Relaxed structures: Ru2PtNi

Films of Ru2PtNi with (11-20) faces were cut to different thicknesses. Each has the bulk's composition, and bare surfaces. The in-plane lattice was held at the bulk's, and all atoms relaxed.

Ru2PtNi (R3m), relaxed in r2SCAN (VASP):
{"group": "R3m", "cell": {"a": 2.684, "c": 25.794}, "sites": [["Ni", "3a", 0, 0, 0.9978], ["Pt", "3a", 0, 0, 0.7472], ["Ru", "3a", 0, 0, 0.251], ["Ru", "3a", 0, 0, 0.504]]}

Ru2PtNi (R3m), relaxed in PBEsol (VASP):
{"group": "R3m", "cell": {"a": 2.668, "c": 25.647}, "sites": [["Ni", "3a", 0, 0, 0.0021], ["Pt", "3a", 0, 0, 0.2526], ["Ru", "3a", 0, 0, 0.4963], ["Ru", "3a", 0, 0, 0.7491]]}

The (11-20) surface of Ru2PtNi (R3m), 4.0 Å film, relaxed in r2SCAN (VASP):
12
Lattice="8.7367 -0.0003 0 -0.8245 4.5753 0 0 0 15.6683" pbc="T T F"
Pt 5.945 3.406 6.488
Ru 4.316 0.028 6.621
Ru 1.952 1.095 6.637
Ni -0.354 2.332 6.68
Ni 0.005 0.037 7.834
Pt 6.446 1.122 7.834
Ru 3.86 2.252 7.834
Ru 1.576 3.455 7.834
Ru 4.316 0.028 9.047
Ru 1.952 1.095 9.032
Ni -0.354 2.332 8.988
Pt 5.945 3.406 9.18

The (11-20) surface of Ru2PtNi (R3m), 4.0 Å film, relaxed in PBEsol (VASP):
12
Lattice="8.6868 0 0 -0.8196 4.5484 0 0 0 15.6683" pbc="T T F"
Pt 5.907 3.387 6.503
Ru 4.291 0.025 6.624
Ru 1.946 1.095 6.64
Ni -0.351 2.313 6.681
Ni 0.004 0.036 7.834
Pt 6.401 1.118 7.834
Ru 3.847 2.242 7.834
Ru 1.566 3.432 7.834
Ru 4.291 0.025 9.044
Ru 1.946 1.095 9.028
Ni -0.351 2.313 8.987
Pt 5.907 3.387 9.165

The (11-20) surface of Ru2PtNi (R3m), 5.3 Å film, relaxed in r2SCAN (VASP):
16
Lattice="8.7367 -0.0003 0 -0.8245 4.5753 0 0 0 17.0025" pbc="T T F"
Pt 5.942 3.434 6.492
Ru 4.265 0.023 6.69
Ru 1.988 1.106 6.714
Ni -0.336 2.292 6.757
Pt 6.429 1.154 7.716
Ru 3.921 2.292 7.72
Ru 1.509 3.435 7.747
Ni -0.807 4.564 7.756
Ni -0.395 2.277 9.246
Ru 4.334 0.004 9.283
Ru 1.922 1.148 9.256
Pt 6.016 3.441 9.286
Ni 0.076 0.004 10.245
Ru 3.853 2.311 10.312
Ru 1.576 3.393 10.288
Pt 6.355 1.146 10.51

The (11-20) surface of Ru2PtNi (R3m), 5.3 Å film, relaxed in PBEsol (VASP):
16
Lattice="8.6868 0 0 -0.8196 4.5484 0 0 0 17.0025" pbc="T T F"
Pt 5.908 3.415 6.507
Ru 4.25 0.024 6.684
Ru 1.975 1.096 6.709
Ni -0.338 2.28 6.767
Pt 6.381 1.146 7.734
Ru 3.893 2.279 7.747
Ru 1.515 3.418 7.766
Ni -0.801 4.536 7.762
Ru 1.924 1.144 9.236
Ni -0.391 2.262 9.24
Ru 4.302 0.004 9.256
Pt 5.971 3.42 9.269
Ni 0.072 0.006 10.235
Ru 3.84 2.298 10.319
Ru 1.565 3.37 10.294
Pt 6.318 1.141 10.495

The (11-20) surface of Ru2PtNi (R3m), 6.7 Å film, relaxed in r2SCAN (VASP):
20
Lattice="8.7367 -0.0003 0 -0.8245 4.5753 0 0 0 18.3366" pbc="T T F"
Pt 5.96 3.435 6.506
Ru 3.477 4.568 6.623
Ru 1.926 1.118 6.658
Ni -0.347 2.332 6.761
Pt 6.418 1.143 7.726
Ru 3.859 2.239 7.744
Ni 0.028 0.025 7.827
Ru 1.561 3.457 7.795
Ru 4.303 0.011 9.168
Ru 1.966 1.133 9.168
Ni -0.36 2.266 9.168
Pt 6.02 3.421 9.168
Ni 0.028 0.025 10.509
Ru 1.561 3.457 10.541
Pt 6.418 1.143 10.61
Ru 3.859 2.239 10.593
Ni -0.347 2.332 11.576
Ru 1.926 1.118 11.679
Ru 3.477 4.568 11.713
Pt 5.96 3.435 11.831

The (11-20) surface of Ru2PtNi (R3m), 6.7 Å film, relaxed in PBEsol (VASP):
20
Lattice="8.6868 0 0 -0.8196 4.5484 0 0 0 18.3366" pbc="T T F"
Pt 5.919 3.414 6.519
Ru 3.46 4.543 6.633
Ru 1.92 1.114 6.668
Ni -0.346 2.312 6.767
Pt 6.376 1.137 7.744
Ni 0.026 0.021 7.833
Ru 3.847 2.231 7.764
Ru 1.553 3.434 7.807
Ru 4.282 0.006 9.168
Ru 1.957 1.131 9.168
Ni -0.359 2.259 9.168
Pt 5.976 3.401 9.168
Ni 0.026 0.021 10.503
Ru 1.553 3.434 10.53
Pt 6.376 1.137 10.593
Ru 3.847 2.231 10.572
Ni -0.346 2.312 11.57
Ru 1.92 1.114 11.668
Ru 3.46 4.543 11.703
Pt 5.919 3.414 11.818

The (11-20) surface of Ru2PtNi (R3m), 8.0 Å film, relaxed in r2SCAN (VASP):
24
Lattice="8.7367 -0.0003 0 -0.8245 4.5753 0 0 0 19.6708" pbc="T T F"
Pt 5.938 3.434 6.464
Ru 4.303 0.012 6.628
Ru 1.919 1.114 6.665
Ni -0.35 2.312 6.772
Pt 6.42 1.149 7.728
Ru 3.87 2.251 7.768
Ru 1.552 3.454 7.799
Ni 0.029 0.006 7.87
Ru 4.287 0.002 9.165
Ru 1.979 1.14 9.163
Ni -0.355 2.288 9.206
Pt 6.011 3.425 9.161
Ni 0.058 0 10.465
Pt 6.423 1.137 10.51
Ru 3.875 2.29 10.506
Ru 1.567 3.428 10.507
Ni -0.383 2.294 11.801
Ru 1.964 1.166 11.871
Pt 6.007 3.437 11.942
Ru 3.458 4.539 11.903
Ni 0.063 0.024 12.898
Ru 3.891 2.3 13.043
Ru 1.507 3.402 13.006
Pt 6.35 1.146 13.207

The (11-20) surface of Ru2PtNi (R3m), 8.0 Å film, relaxed in PBEsol (VASP):
24
Lattice="8.6868 0 0 -0.8196 4.5484 0 0 0 19.6708" pbc="T T F"
Pt 5.901 3.414 6.488
Ru 4.278 0.011 6.64
Ru 1.915 1.108 6.674
Ni -0.349 2.296 6.789
Pt 6.374 1.142 7.748
Ru 3.856 2.242 7.784
Ru 1.544 3.433 7.82
Ni 0.029 0.007 7.873
Ru 4.268 0.002 9.168
Ru 1.969 1.134 9.164
Ni -0.354 2.273 9.216
Pt 5.971 3.406 9.167
Pt 6.381 1.132 10.503
Ru 3.858 2.276 10.503
Ru 1.559 3.408 10.507
Ni -0.763 4.547 10.455
Ni -0.381 2.281 11.797
Ru 1.954 1.158 11.851
Pt 5.965 3.417 11.923
Ru 3.446 4.516 11.886
Ni 0.061 0.022 12.882
Ru 3.868 2.285 13.031
Ru 1.505 3.382 12.996
Pt 6.311 1.14 13.182
